Relaxed structures: Sr4Ag

In Sr4Ag, one Ag atom in 7 was replaced by Pd or Au. All runs used one cell of 35 atoms, in which the atoms and the lattice relaxed.

Sr4Ag (R-3m), relaxed in PBEsol:
{"group": "R-3m", "cell": {"a": 8.721, "c": 10.671}, "sites": [["Ag", "3b", 0, 0, 0.5], ["Sr", "3a", 0, 0, 0], ["Sr", "9e", 0, 0.5, 0]]}

Pd substituting for Ag in Sr4Ag (R-3m), 1 in 7, relaxed in PBEsol:
{"group": "R-3", "cell": {"a": 23.011, "c": 10.609}, "sites": [["Ag", "18f", 0.0465, 0.8106, 0.6707], ["Pd", "3a", 0, 0, 0], ["Sr", "3b", 0, 0, 0.5], ["Sr", "9d", 0, 0.5, 0.5], ["Sr", "18f", 0.023, 0.9076, 0.8386], ["Sr", "18f", 0.0231, 0.4048, 0.8309], ["Sr", "18f", 0.0478, 0.8091, 0.1675], ["Sr", "18f", 0.0716, 0.2138, 0.5002]]}

Pd substituting for Ag in Sr4Ag (R-3m), 1 in 7, relaxed in r2SCAN:
{"group": "R-3", "cell": {"a": 23.493, "c": 10.786}, "sites": [["Ag", "18f", 0.0466, 0.8107, 0.6708], ["Pd", "3a", 0, 0, 0], ["Sr", "3b", 0, 0, 0.5], ["Sr", "9d", 0, 0.5, 0.5], ["Sr", "18f", 0.023, 0.9078, 0.8387], ["Sr", "18f", 0.0232, 0.405, 0.8309], ["Sr", "18f", 0.0478, 0.809, 0.1675], ["Sr", "18f", 0.0714, 0.2136, 0.5001]]}

Pd substituting for Ag in Sr4Ag (R-3m), 1 in 7, relaxed in HSE06:
{"group": "R-3", "cell": {"a": 23.684, "c": 10.861}, "sites": [["Ag", "18f", 0.0463, 0.8108, 0.6716], ["Pd", "3a", 0, 0, 0], ["Sr", "3b", 0, 0, 0.5], ["Sr", "9d", 0, 0.5, 0.5], ["Sr", "18f", 0.0229, 0.4048, 0.8306], ["Sr", "18f", 0.0229, 0.9081, 0.8392], ["Sr", "18f", 0.0478, 0.809, 0.1673], ["Sr", "18f", 0.0716, 0.2136, 0.5003]]}

Au substituting for Ag in Sr4Ag (R-3m), 1 in 7, relaxed in PBEsol:
{"group": "R-3", "cell": {"a": 23.044, "c": 10.652}, "sites": [["Ag", "18f", 0.0472, 0.8099, 0.6682], ["Au", "3a", 0, 0, 0], ["Sr", "3b", 0, 0, 0.5], ["Sr", "9d", 0, 0.5, 0.5], ["Sr", "18f", 0.0235, 0.9059, 0.8354], ["Sr", "18f", 0.0235, 0.4048, 0.8324], ["Sr", "18f", 0.0477, 0.8092, 0.1671], ["Sr", "18f", 0.0715, 0.2141, 0.5001]]}

Au substituting for Ag in Sr4Ag (R-3m), 1 in 7, relaxed in r2SCAN:
{"group": "R-3", "cell": {"a": 23.533, "c": 10.826}, "sites": [["Ag", "18f", 0.0471, 0.81, 0.6684], ["Au", "3a", 0, 0, 0], ["Sr", "3b", 0, 0, 0.5], ["Sr", "9d", 0, 0.5, 0.5], ["Sr", "18f", 0.0234, 0.9061, 0.8356], ["Sr", "18f", 0.0235, 0.4048, 0.8323], ["Sr", "18f", 0.0477, 0.8092, 0.1671], ["Sr", "18f", 0.0715, 0.214, 0.5001]]}

Au substituting for Ag in Sr4Ag (R-3m), 1 in 7, relaxed in HSE06:
{"group": "R-3", "cell": {"a": 23.723, "c": 10.91}, "sites": [["Ag", "18f", 0.047, 0.8101, 0.6689], ["Au", "3a", 0, 0, 0], ["Sr", "3b", 0, 0, 0.5], ["Sr", "9d", 0, 0.5, 0.5], ["Sr", "18f", 0.0233, 0.4047, 0.832], ["Sr", "18f", 0.0233, 0.9063, 0.836], ["Sr", "18f", 0.0477, 0.8092, 0.1672], ["Sr", "18f", 0.0715, 0.214, 0.5001]]}

Au substituting for Ag in Sr4Ag (R-3m), 1 in 7, relaxed in HSE03:
{"group": "R-3", "cell": {"a": 23.694, "c": 10.91}, "sites": [["Ag", "18f", 0.047, 0.8101, 0.6689], ["Au", "3a", 0, 0, 0], ["Sr", "3b", 0, 0, 0.5], ["Sr", "9d", 0, 0.5, 0.5], ["Sr", "18f", 0.0234, 0.4048, 0.832], ["Sr", "18f", 0.0234, 0.9063, 0.836], ["Sr", "18f", 0.0477, 0.8092, 0.1672], ["Sr", "18f", 0.0715, 0.214, 0.5001]]}
